Relaxed structures: Ag2TlAlS4

In Ag2TlAlS4, one Ag atom in 8 (site 1 of 2) was replaced by Zn, Hg or Pb. All runs used one cell of 32 atoms, in which the atoms and the lattice relaxed.

Ag2TlAlS4 (I-4), relaxed in SG4 (VASP):
{"group": "I-4", "cell": {"a": 5.742, "c": 10.987}, "sites": [["Ag", "2b", 0, 0, 0.5], ["Ag", "2d", 0, 0.5, 0.75], ["Al", "2c", 0, 0.5, 0.25], ["S", "8g", 0.2276, 0.2646, 0.3645], ["Tl", "2a", 0, 0, 0]]}

Zn substituting for Ag (site 1 of 2) in Ag2TlAlS4 (I-4), 1 in 8, spin-polarized, relaxed in r2SCAN (VASP):
{"group": "I-4", "cell": {"a": 8.229, "c": 21.996}, "sites": [["Ag", "2a", 0, 0, 0], ["Ag", "2c", 0, 0.5, 0.25], ["Ag", "2d", 0, 0.5, 0.75], ["Ag", "8g", 0.2479, 0.2485, 0.624], ["Al", "8g", 0.241, 0.7514, 0.6253], ["S", "8g", 0.0184, 0.7517, 0.6851], ["S", "8g", 0.0224, 0.2256, 0.4352], ["S", "8g", 0.023, 0.2453, 0.9301], ["S", "8g", 0.0243, 0.7411, 0.1793], ["Tl", "4e", 0, 0, 0.2445], ["Tl", "4f", 0, 0.5, 0.0001], ["Zn", "2b", 0, 0, 0.5]]}

Zn substituting for Ag (site 1 of 2) in Ag2TlAlS4 (I-4), 1 in 8, spin-polarized, relaxed in PBEsol (VASP):
{"group": "I-4", "cell": {"a": 8.099, "c": 22.125}, "sites": [["Ag", "2a", 0, 0, 0], ["Ag", "2c", 0, 0.5, 0.25], ["Ag", "2d", 0, 0.5, 0.75], ["Ag", "8g", 0.2471, 0.2475, 0.6239], ["Al", "8g", 0.2429, 0.7514, 0.6252], ["S", "8g", 0.0155, 0.7476, 0.6842], ["S", "8g", 0.0185, 0.2283, 0.4357], ["S", "8g", 0.0188, 0.2415, 0.9307], ["S", "8g", 0.0193, 0.7373, 0.1791], ["Tl", "4e", 0, 0, 0.245], ["Tl", "4f", 0, 0.5, 0.5017], ["Zn", "2b", 0, 0, 0.5]]}

Hg substituting for Ag (site 1 of 2) in Ag2TlAlS4 (I-4), 1 in 8, relaxed in r2SCAN (VASP):
{"group": "I-4", "cell": {"a": 8.27, "c": 22.216}, "sites": [["Ag", "2a", 0, 0, 0], ["Ag", "2c", 0, 0.5, 0.25], ["Ag", "2d", 0, 0.5, 0.75], ["Ag", "8g", 0.2442, 0.7509, 0.8736], ["Al", "8g", 0.2482, 0.7489, 0.6267], ["Hg", "2b", 0, 0, 0.5], ["S", "8g", 0.0199, 0.2482, 0.4299], ["S", "8g", 0.0208, 0.7474, 0.6827], ["S", "8g", 0.0231, 0.7456, 0.1822], ["S", "8g", 0.0247, 0.2436, 0.9309], ["Tl", "4e", 0, 0, 0.2493], ["Tl", "4f", 0, 0.5, 0.5027]]}

Hg substituting for Ag (site 1 of 2) in Ag2TlAlS4 (I-4), 1 in 8, relaxed in PBEsol (VASP):
{"group": "I-4", "cell": {"a": 8.144, "c": 22.302}, "sites": [["Ag", "2a", 0, 0, 0], ["Ag", "2c", 0, 0.5, 0.25], ["Ag", "2d", 0, 0.5, 0.75], ["Ag", "8g", 0.245, 0.7506, 0.8737], ["Al", "8g", 0.2484, 0.2512, 0.8733], ["Hg", "2b", 0, 0, 0.5], ["S", "8g", 0.0161, 0.2482, 0.43], ["S", "8g", 0.0171, 0.7442, 0.6826], ["S", "8g", 0.0187, 0.7427, 0.1823], ["S", "8g", 0.0203, 0.2407, 0.9313], ["Tl", "4e", 0, 0, 0.2495], ["Tl", "4f", 0, 0.5, 0.5031]]}

Pb substituting for Ag (site 1 of 2) in Ag2TlAlS4 (I-4), 1 in 8, relaxed in r2SCAN (VASP):
{"group": "I-4", "cell": {"a": 8.315, "c": 22.412}, "sites": [["Ag", "2a", 0, 0, 0], ["Ag", "2c", 0, 0.5, 0.25], ["Ag", "2d", 0, 0.5, 0.75], ["Ag", "8g", 0.2416, 0.753, 0.8734], ["Al", "8g", 0.2423, 0.7552, 0.1297], ["Pb", "2b", 0, 0, 0.5], ["S", "8g", 0.0189, 0.7524, 0.1869], ["S", "8g", 0.0225, 0.2673, 0.4231], ["S", "8g", 0.0234, 0.7448, 0.6815], ["S", "8g", 0.0252, 0.2367, 0.9296], ["Tl", "4e", 0, 0, 0.2545], ["Tl", "4f", 0, 0.5, 0.5054]]}

Pb substituting for Ag (site 1 of 2) in Ag2TlAlS4 (I-4), 1 in 8, relaxed in PBEsol (VASP):
{"group": "I-4", "cell": {"a": 8.183, "c": 22.505}, "sites": [["Ag", "2a", 0, 0, 0], ["Ag", "2c", 0, 0.5, 0.25], ["Ag", "2d", 0, 0.5, 0.75], ["Ag", "8g", 0.2426, 0.7509, 0.8736], ["Al", "8g", 0.2415, 0.7562, 0.1298], ["Pb", "2b", 0, 0, 0.5], ["S", "8g", 0.0135, 0.7495, 0.1866], ["S", "8g", 0.0193, 0.2675, 0.4232], ["S", "8g", 0.0201, 0.7415, 0.6817], ["S", "8g", 0.0206, 0.2342, 0.93], ["Tl", "4e", 0, 0, 0.2543], ["Tl", "4f", 0, 0.5, 0.5055]]}

Pb substituting for Ag (site 1 of 2) in Ag2TlAlS4 (I-4), 1 in 8, relaxed in SG4 (VASP):
{"group": "I-4", "cell": {"a": 8.188, "c": 22.407}, "sites": [["Ag", "2a", 0, 0, 0], ["Ag", "2c", 0, 0.5, 0.25], ["Ag", "2d", 0, 0.5, 0.75], ["Ag", "8g", 0.2424, 0.7513, 0.8736], ["Al", "8g", 0.2414, 0.7559, 0.1298], ["Pb", "2b", 0, 0, 0.5], ["S", "8g", 0.014, 0.75, 0.1867], ["S", "8g", 0.0195, 0.2681, 0.4231], ["S", "8g", 0.0204, 0.7418, 0.6815], ["S", "8g", 0.0213, 0.2343, 0.9299], ["Tl", "4e", 0, 0, 0.2545], ["Tl", "4f", 0, 0.5, 0.5058]]}
